Relaxed structures: In5Al2P7

In In5Al2P7, one Al atom in 4 (site 1 of 2) was replaced by Si or Sn. All runs used one cell of 28 atoms, in which the atoms and the lattice relaxed.

In5Al2P7 (P1), relaxed in r2SCAN:
28
Lattice="-6.7731 2.0424 0.0014 -0.0004 8.1681 -0.0002 1.2342 -4.0839 -12.1974" pbc="T T T"
In -5.512 2.042 -12.143
In -5.513 6.126 -12.144
P 0.667 -2.042 -10.746
P 0.667 2.042 -10.746
In -1.882 -2.042 -10.509
In -1.882 2.042 -10.509
P -2.594 0 -9.172
P -2.594 4.084 -9.172
Al -4.913 0 -8.699
Al -4.914 4.084 -8.699
P -5.455 2.043 -7.528
P -5.455 6.127 -7.528
In -1.194 0 -7.039
In -1.194 4.084 -7.039
P -1.799 2.043 -5.669
P -1.8 6.127 -5.669
In -4.304 2.042 -5.23
In -4.304 6.126 -5.23
P -4.889 4.084 -3.82
P -4.889 8.168 -3.82
In -0.635 2.042 -3.415
In -0.636 6.126 -3.415
P -1.365 0 -2.089
P -1.365 4.084 -2.089
Al -3.71 4.084 -1.76
Al -3.71 8.168 -1.76
P -4.266 2.043 -0.602
P -4.266 6.127 -0.602

In5Al2P7 (P1), relaxed in PBEsol:
28
Lattice="-6.7455 2.0363 -0.0007 -0.0008 8.1427 -0.0003 1.2256 -4.071 -12.1398" pbc="T T T"
In -5.493 2.036 -12.087
In -5.493 6.108 -12.088
P 0.659 -2.036 -10.699
P 0.659 2.036 -10.699
In -1.877 -2.035 -10.461
In -1.877 2.036 -10.461
P -2.582 0.001 -9.131
P -2.582 4.072 -9.131
Al -4.897 0.001 -8.656
Al -4.897 4.072 -8.657
P -5.437 2.037 -7.491
P -5.437 6.108 -7.491
In -1.192 0.001 -7.005
In -1.192 4.072 -7.005
P -1.795 2.037 -5.643
P -1.796 6.108 -5.644
In -4.289 2.036 -5.207
In -4.289 6.107 -5.207
P -4.872 4.072 -3.809
P -4.873 8.143 -3.809
In -0.634 2.036 -3.4
In -0.634 6.107 -3.4
P -1.354 0 -2.08
P -1.355 4.071 -2.081
Al -3.696 4.072 -1.752
Al -3.696 8.143 -1.752
P -4.25 2.036 -0.598
P -4.251 6.108 -0.598

In5Al2P7 (started in P1), relaxed in r2SCAN+D3(BJ):
{"group": "Cm", "cell": {"a": 13.487, "b": 4.066, "c": 12.205, "beta": 95.78}, "sites": [["Al", "2a", 0.2871, 0, 0.1443], ["Al", "2a", 0.4277, 0, 0.7131], ["In", "2a", 0.0724, 0.5, 0.28], ["In", "2a", 0.1407, 0, 0.5772], ["In", "2a", 0.2175, 0.5, 0.8618], ["In", "2a", 0.3569, 0.5, 0.4289], ["In", "2a", 0.4976, 0.5, 0.9956], ["P", "2a", 0.031, 0.5, 0.8809], ["P", "2a", 0.1164, 0, 0.1712], ["P", "2a", 0.1752, 0.5, 0.4648], ["P", "2a", 0.2601, 0, 0.7521], ["P", "2a", 0.3195, 0.5, 0.0495], ["P", "2a", 0.3895, 0, 0.3133], ["P", "2a", 0.4589, 0.5, 0.6173]]}

Si substituting for Al (site 1 of 2) in In5Al2P7 (P1), 1 in 4, relaxed in r2SCAN:
28
Lattice="-6.7404 2.0543 -0.0074 0.0043 8.2314 0.0148 1.2035 -4.1372 -12.1248" pbc="T T T"
In -5.489 2.044 -12.083
In -5.523 6.137 -12.063
P 0.67 -2.075 -10.702
P 0.663 2.029 -10.666
In -1.883 -2.084 -10.484
In -1.882 2.052 -10.461
P -2.592 -0.022 -9.167
P -2.582 4.101 -9.128
Al -4.898 -0.023 -8.651
Al -4.891 4.098 -8.623
P -5.429 2.027 -7.479
P -5.417 6.162 -7.461
In -1.203 -0.015 -7.023
In -1.19 4.107 -6.993
P -1.801 2.038 -5.658
P -1.775 6.166 -5.625
In -4.286 2.053 -5.174
In -4.274 6.159 -5.148
P -4.896 4.096 -3.787
P -4.837 8.229 -3.694
In -0.679 2.061 -3.396
In -0.667 6.166 -3.349
P -1.469 0.004 -2.072
P -1.371 4.103 -2.066
Al -3.711 4.11 -1.742
Si -3.726 8.232 -1.69
P -4.244 2.025 -0.666
P -4.212 6.199 -0.654

Si substituting for Al (site 1 of 2) in In5Al2P7 (P1), 1 in 4, relaxed in PBEsol:
28
Lattice="-6.7097 2.048 -0.0103 0.0044 8.2069 0.0154 1.1923 -4.1259 -12.0645" pbc="T T T"
In -5.468 2.039 -12.024
In -5.504 6.115 -12.005
P 0.665 -2.07 -10.654
P 0.655 2.021 -10.613
In -1.876 -2.08 -10.437
In -1.877 2.048 -10.41
P -2.58 -0.024 -9.131
P -2.569 4.09 -9.084
Al -4.881 -0.024 -8.606
Al -4.874 4.086 -8.574
P -5.409 2.02 -7.44
P -5.395 6.143 -7.419
In -1.203 -0.016 -6.993
In -1.188 4.095 -6.957
P -1.797 2.031 -5.634
P -1.771 6.148 -5.599
In -4.27 2.046 -5.147
In -4.257 6.141 -5.119
P -4.88 4.083 -3.773
P -4.82 8.204 -3.683
In -0.682 2.054 -3.381
In -0.667 6.147 -3.332
P -1.456 0.004 -2.064
P -1.362 4.09 -2.055
Al -3.697 4.098 -1.731
Si -3.71 8.207 -1.683
P -4.226 2.014 -0.665
P -4.192 6.185 -0.651

Sn substituting for Al (site 1 of 2) in In5Al2P7 (P1), 1 in 4, relaxed in r2SCAN:
28
Lattice="-6.7895 2.0681 -0.0001 0.0083 8.2996 0.0118 1.2252 -4.1661 -12.2576" pbc="T T T"
In -5.568 -2.057 -12.162
In 1.214 -0.051 -12.18
P 0.622 -2.081 -10.76
P 0.677 2.054 -10.822
In -1.919 -2.053 -10.481
In -1.877 2.024 -10.511
P -2.615 -0.002 -9.152
P -2.608 4.122 -9.237
Al -4.933 4.125 -8.76
Al -4.946 -0.011 -8.722
P -5.479 2.07 -7.582
P -5.468 6.193 -7.596
In -1.196 4.13 -7.091
In -1.194 -0.005 -7.034
P -1.79 2.076 -5.702
P -1.788 6.198 -5.717
In -4.303 2.09 -5.292
In -4.297 6.186 -5.303
P -4.914 8.28 -3.951
P -4.876 4.144 -3.868
In -0.611 2.099 -3.454
In -0.641 6.193 -3.454
P -1.259 0 -2.142
P -1.341 4.139 -2.109
Al -3.692 4.144 -1.809
Sn -3.769 8.296 -1.652
P -4.301 2.272 -0.512
P -4.306 6.017 -0.521

Sn substituting for Al (site 1 of 2) in In5Al2P7 (P1), 1 in 4, relaxed in PBEsol:
28
Lattice="-6.7603 2.06 -0.0015 0.0078 8.2659 0.0143 1.2164 -4.1532 -12.205" pbc="T T T"
In -5.549 -2.053 -12.112
In 1.206 -0.053 -12.124
P 0.671 2.042 -10.777
P 0.615 -2.077 -10.717
In -1.868 2.015 -10.465
In -1.913 -2.048 -10.435
P -2.594 4.101 -9.196
P -2.601 -0.004 -9.114
Al -4.928 -0.013 -8.681
Al -4.916 4.106 -8.718
P -5.448 6.165 -7.559
P -5.46 2.059 -7.546
In -1.193 4.111 -7.059
In -1.192 -0.006 -7.002
P -1.786 2.066 -5.677
P -1.783 6.169 -5.691
In -4.287 2.08 -5.27
In -4.281 6.159 -5.28
P -4.862 4.125 -3.858
P -4.897 8.245 -3.939
In -0.613 2.089 -3.439
In -0.64 6.167 -3.438
P -1.251 -0.002 -2.134
P -1.328 4.122 -2.098
Al -3.675 4.127 -1.807
Sn -3.757 8.262 -1.645
P -4.284 2.259 -0.506
P -4.287 5.996 -0.514

Sn substituting for Al (site 1 of 2) in In5Al2P7 (P1), 1 in 4, relaxed in r2SCAN+D3(BJ):
28
Lattice="-6.7586 2.057 -0.0012 0.0105 8.2628 0.0097 1.2174 -4.1444 -12.195" pbc="T T T"
In -5.544 -2.047 -12.103
In 1.209 -0.049 -12.117
P 0.675 2.048 -10.769
P 0.616 -2.07 -10.705
In -1.866 2.015 -10.46
In -1.912 -2.043 -10.429
P -2.596 4.104 -9.194
P -2.605 0 -9.106
Al -4.926 -0.01 -8.677
Al -4.911 4.108 -8.716
P -5.443 6.166 -7.561
P -5.454 2.062 -7.547
In -1.19 4.113 -7.059
In -1.189 -0.004 -6.998
P -1.782 2.069 -5.674
P -1.779 6.171 -5.69
In -4.284 2.08 -5.267
In -4.278 6.159 -5.279
P -4.854 4.125 -3.853
P -4.89 8.244 -3.934
In -0.607 2.089 -3.436
In -0.636 6.166 -3.437
P -1.257 0 -2.13
P -1.331 4.122 -2.099
Al -3.672 4.125 -1.805
Sn -3.755 8.258 -1.641
P -4.281 2.264 -0.511
P -4.285 5.987 -0.518
